Hexagonal Ti3Mo3SiGe2 from first principles

This crystal was derived from TiCoSi (P-62m) by replacing 66.7% of the Si by Ge in an ordered pattern, then rearranging the Ge and Si atoms into a pattern of space group P-62m, then replacing Co by Mo.

How was it computed?
VASP relaxed the cell in PBE, with PBE PAW potentials (Si, Ti_sv, Ge_d, Mo_sv), a 500 eV cutoff, Gaussian smearing of 0.1 eV. A copy was also relaxed with the machine-learned potential PET-OMat-S and r2SCAN (our DFT code).

Computing times, on virtual CPUs of a shared Intel Xeon (Granite Rapids) server
Method | k-points | One run
PBE (VASP) | 6×6×9 | not given
r2SCAN (our DFT code) | 6×6×9 | 59 s on 1 CPU
PET-OMat-S | n/a | under 1 s on 1 CPU
One run is the wall time to compute the 9-atom cell from scratch, at fixed geometry with those k-points, plus any analysis of its bands, orbitals and charges, which differs between methods.

The cell's proportions changed by 28% as it relaxed. The density of states is a broadened average over interpolated bands, and can be 20% or more from the value at the Fermi level itself.

Where are the atoms?
The crystal is hexagonal (P-62m). Its primitive cell in POSCAR format:
Ti3Mo3SiGe2
1.0
7.031 0 0
-3.5155 6.0891 0
0 0 3.2836
Ge Si Ti Mo
2 1 3 3
Direct
0.6667 0.3333 0
0.3333 0.6667 0
0 0 0.5
0.6185 0.6185 0.5
0.3815 0 0.5
0 0.3815 0.5
0.7399 0 0
0.2601 0.2601 0
0 0.7399 0

What does the calculation predict?
Formation energy (eV/atom): PBE gives −0.510, PET-OMat-S gives −0.533, r2SCAN gives −0.549
Volume per atom (Å³): PBE gives 15.62, PET-OMat-S gives 15.58, r2SCAN gives 15.41
Bulk modulus (GPa): PET-OMat-S gives 173
Density of states at E_F (states/eV per atom): PBE gives 0.87, r2SCAN gives 0.78

It has no band gap in PBE, and the states at the Fermi level are mainly Mo d and Ti d.

What is known of its stability?
At 0 K, PET-OMat-S finds no imaginary vibration in a supercell of 36 atoms.